Relaxed structures: InGaMgO4

Shear strain was applied to InGaMgO4 between [1-100] and [0001]. The strain is the decrease of the right angle between them, in hundredths of a radian. Only the atoms relaxed in the strained cells.

InGaMgO4 (R3m), +1.2% shear strain between [1-100] and [0001], relaxed in LDA (Quantum ESPRESSO):
{"group": "Cm", "cell": {"a": 5.724, "b": 3.304, "c": 8.523, "beta": 102.25}, "sites": [["Ga", "2a", 0.2123, 0, 0.637], ["In", "2a", 0.4967, 0.5, 0.9943], ["Mg", "2a", 0.2868, 0.5, 0.3533], ["O", "2a", 0.1369, 0, 0.4051], ["O", "2a", 0.203, 0.5, 0.1167], ["O", "2a", 0.2882, 0, 0.8657], ["O", "2a", 0.3761, 0.5, 0.6279]]}

InGaMgO4 (R3m), +2.4% shear strain between [1-100] and [0001], relaxed in LDA (Quantum ESPRESSO):
{"group": "Cm", "cell": {"a": 5.724, "b": 3.304, "c": 8.501, "beta": 101.59}, "sites": [["Ga", "2a", 0.2122, 0, 0.637], ["In", "2a", 0.4954, 0.5, 0.9943], ["Mg", "2a", 0.2893, 0.5, 0.3532], ["O", "2a", 0.1388, 0, 0.4051], ["O", "2a", 0.2003, 0.5, 0.1168], ["O", "2a", 0.2879, 0, 0.8657], ["O", "2a", 0.3762, 0.5, 0.6279]]}

InGaMgO4 (R3m), +3.6% shear strain between [1-100] and [0001], relaxed in LDA (Quantum ESPRESSO):
{"group": "Cm", "cell": {"a": 5.724, "b": 3.304, "c": 8.479, "beta": 100.93}, "sites": [["Ga", "2a", 0.2122, 0, 0.637], ["In", "2a", 0.4939, 0.5, 0.9942], ["Mg", "2a", 0.2917, 0.5, 0.3531], ["O", "2a", 0.1407, 0, 0.4051], ["O", "2a", 0.1975, 0.5, 0.1169], ["O", "2a", 0.2876, 0, 0.8657], ["O", "2a", 0.3763, 0.5, 0.628]]}
